Relaxed structures: Sc6MoO12

In Sc6MoO12, every Sc atom was replaced by Al, Sb or Lu. Each began in the structure of Sc6MoO12, and the atoms and the lattice relaxed within its symmetry.

Sc6MoO12 (R-3), relaxed in r2SCAN:
{"group": "R-3", "cell": {"a": 9.228, "c": 8.729}, "sites": [["Mo", "3a", 0, 0, 0], ["O", "18f", 0.0245, 0.8074, 0.3946], ["O", "18f", 0.0251, 0.8401, 0.8798], ["Sc", "18f", 0.0336, 0.7832, 0.6391]]}

Sc6MoO12 (R-3), relaxed in PBEsol0:
{"group": "R-3", "cell": {"a": 9.141, "c": 8.649}, "sites": [["Mo", "3a", 0, 0, 0], ["O", "18f", 0.0249, 0.8072, 0.3951], ["O", "18f", 0.026, 0.8411, 0.8802], ["Sc", "18f", 0.034, 0.7833, 0.6392]]}

Al6MoO12 (R-3), relaxed in PBEsol0:
{"group": "R-3", "cell": {"a": 8.528, "c": 7.979}, "sites": [["Al", "18f", 0.0178, 0.7788, 0.635], ["Mo", "3a", 0, 0, 0], ["O", "18f", 0.0009, 0.8165, 0.8708], ["O", "18f", 0.0102, 0.8031, 0.3863]]}

Sb6MoO12 (R-3), relaxed in PBEsol:
{"group": "R-3", "cell": {"a": 10.424, "c": 9.179}, "sites": [["Mo", "3a", 0, 0, 0], ["O", "18f", 0.0399, 0.8543, 0.3761], ["O", "18f", 0.0459, 0.8766, 0.8814], ["Sb", "18f", 0.0486, 0.8246, 0.6693]]}

Sb6MoO12 (R-3), relaxed in r2SCAN:
{"group": "R-3", "cell": {"a": 10.757, "c": 9.28}, "sites": [["Mo", "3a", 0, 0, 0], ["O", "18f", 0.0386, 0.8618, 0.3723], ["O", "18f", 0.0424, 0.8798, 0.8815], ["Sb", "18f", 0.0469, 0.8328, 0.6744]]}

Sb6MoO12 (R-3), relaxed in PBEsol0:
{"group": "R-3", "cell": {"a": 10.6, "c": 9.129}, "sites": [["Mo", "3a", 0, 0, 0], ["O", "18f", 0.039, 0.8611, 0.3743], ["O", "18f", 0.0431, 0.8801, 0.8811], ["Sb", "18f", 0.0475, 0.8315, 0.6723]]}

Lu6MoO12 (R-3), relaxed in HSE06:
{"group": "R-3", "cell": {"a": 9.606, "c": 9.148}, "sites": [["Lu", "18f", 0.0399, 0.7862, 0.6425], ["Mo", "3a", 0, 0, 0], ["O", "18f", 0.0303, 0.8086, 0.3989], ["O", "18f", 0.0337, 0.8518, 0.8862]]}

Lu6MoO12 (R-3), relaxed in PBEsol:
{"group": "R-3", "cell": {"a": 9.545, "c": 9.085}, "sites": [["Lu", "18f", 0.0403, 0.7854, 0.6418], ["Mo", "3a", 0, 0, 0], ["O", "18f", 0.0309, 0.81, 0.3983], ["O", "18f", 0.0349, 0.8501, 0.885]]}

Lu6MoO12 (R-3), relaxed in r2SCAN:
{"group": "R-3", "cell": {"a": 9.588, "c": 9.117}, "sites": [["Lu", "18f", 0.04, 0.7859, 0.6423], ["Mo", "3a", 0, 0, 0], ["O", "18f", 0.0304, 0.8094, 0.3982], ["O", "18f", 0.0345, 0.8504, 0.8854]]}

Lu6MoO12 (R-3), relaxed in PBEsol0:
{"group": "R-3", "cell": {"a": 9.519, "c": 9.067}, "sites": [["Lu", "18f", 0.0407, 0.7861, 0.6425], ["Mo", "3a", 0, 0, 0], ["O", "18f", 0.0311, 0.8092, 0.399], ["O", "18f", 0.0357, 0.8522, 0.8861]]}

Lu6MoO12 (R-3), held on the lattice of Sc6MoO12, relaxed in HSE06:
{"group": "R-3", "cell": {"a": 9.216, "c": 8.715}, "sites": [["Lu", "18f", 0.0441, 0.7847, 0.6418], ["Mo", "3a", 0, 0, 0], ["O", "18f", 0.0335, 0.8138, 0.3964], ["O", "18f", 0.0454, 0.8558, 0.8843]]}

Lu6MoO12 (R-3), held on the lattice of Sc6MoO12, relaxed in PBEsol:
{"group": "R-3", "cell": {"a": 9.183, "c": 8.692}, "sites": [["Lu", "18f", 0.0444, 0.7837, 0.641], ["Mo", "3a", 0, 0, 0], ["O", "18f", 0.0337, 0.815, 0.3958], ["O", "18f", 0.0457, 0.8541, 0.883]]}

Lu6MoO12 (R-3), held on the lattice of Sc6MoO12, relaxed in r2SCAN:
{"group": "R-3", "cell": {"a": 9.228, "c": 8.73}, "sites": [["Lu", "18f", 0.0439, 0.7844, 0.6416], ["Mo", "3a", 0, 0, 0], ["O", "18f", 0.0333, 0.8142, 0.3959], ["O", "18f", 0.0449, 0.8541, 0.8837]]}

Lu6MoO12 (R-3), held on the lattice of Sc6MoO12, relaxed in PBEsol0:
{"group": "R-3", "cell": {"a": 9.141, "c": 8.649}, "sites": [["Lu", "18f", 0.0446, 0.7844, 0.6416], ["Mo", "3a", 0, 0, 0], ["O", "18f", 0.0339, 0.8144, 0.3962], ["O", "18f", 0.0464, 0.8559, 0.8841]]}
